Relaxed structures: Y2HfSiO7

One point defect at a time was put into Y2HfSiO7: O vacancy (site 1 of 5); Hf interstitial. The perfect cell has 33 atoms. Its lattice was held, and the atoms relaxed.

A neutral O vacancy (site 1 of 5) in Y2HfSiO7 (Cm), 33-atom cell, relaxed in PBEsol (Quantum ESPRESSO):
32
Lattice="-5.8078 0 -5.0745 -4.3634 -4.594 5.0904 -4.3634 4.594 5.0904" pbc="T T T"
Si -4.638 0.017 -2.968
O -6.143 -0.001 -2.325
Hf -8.098 0.011 -2.054
O -3.567 0.053 -1.661
O -8.278 -1.656 -1.044
O -8.252 1.655 -1
Y -6.788 -2.765 0.044
Y -10.176 1.804 0.063
Y -6.788 2.805 0.086
O -9.676 -0.043 1.135
O -8.844 -3.233 1.163
O -5.423 -1.35 1.16
O -2.89 -0.001 1.161
O -5.429 1.347 1.169
O -8.809 3.239 1.21
Si -5.618 -0.004 2.111
O -7.138 -0.007 2.713
Hf -9.092 -0.015 3.01
O -11.346 -0.022 3.41
O -4.574 -0.001 3.423
O -9.236 -1.64 4.086
O -9.233 1.639 4.055
O -5.836 2.977 4.088
Y -7.774 -2.813 5.119
Y -4.384 -1.847 5.078
Y -7.76 2.773 5.143
O -6.41 -1.372 6.211
O -6.393 1.337 6.241
O -10.657 0.05 6.271
Si -6.584 -0.019 7.175
O -8.101 0.015 7.803
Hf -10.037 0.012 8.128

A neutral Hf interstitial in Y2HfSiO7 (Cm), 33-atom cell, relaxed in PBEsol (Quantum ESPRESSO):
34
Lattice="-5.8078 0 -5.0745 -4.3634 -4.594 5.0904 -4.3634 4.594 5.0904" pbc="T T T"
Si -4.627 0.289 -2.936
Hf -8.063 0.141 -2.262
O -6.097 0.356 -2.267
O -3.58 0.117 -1.642
O -8.21 -1.524 -1.118
O -8.382 1.76 -0.974
Y -6.795 -2.712 -0.002
Y -10.109 -1.603 -0.05
Y -6.843 2.865 0.088
Y -10.312 2.141 0.46
O -2.3 -0.205 0.83
O -5.38 -1.263 1.031
O -8.735 -2.952 1.239
O -9.73 0.149 1.179
O -8.805 3.553 1.202
O -5.507 1.423 1.29
Si -5.676 -0.039 2.079
O -7.156 -0.173 2.718
Hf -4.064 2.405 2.705
Hf -9.102 -0.06 3.027
O -4.541 0.064 3.288
O -11.379 0.051 3.519
O -5.988 2.687 3.805
O -5.738 -2.776 3.979
O -9.256 1.641 3.959
O -9.264 -1.639 4.168
Y -7.665 -2.832 5.103
Y -7.762 2.712 5.073
O -10.569 0.088 6.316
O -6.509 1.359 6.327
O -6.365 -1.398 6.448
Si -6.563 0.024 7.256
O -8.112 -0.093 7.84
Hf -10.19 0.04 8.228
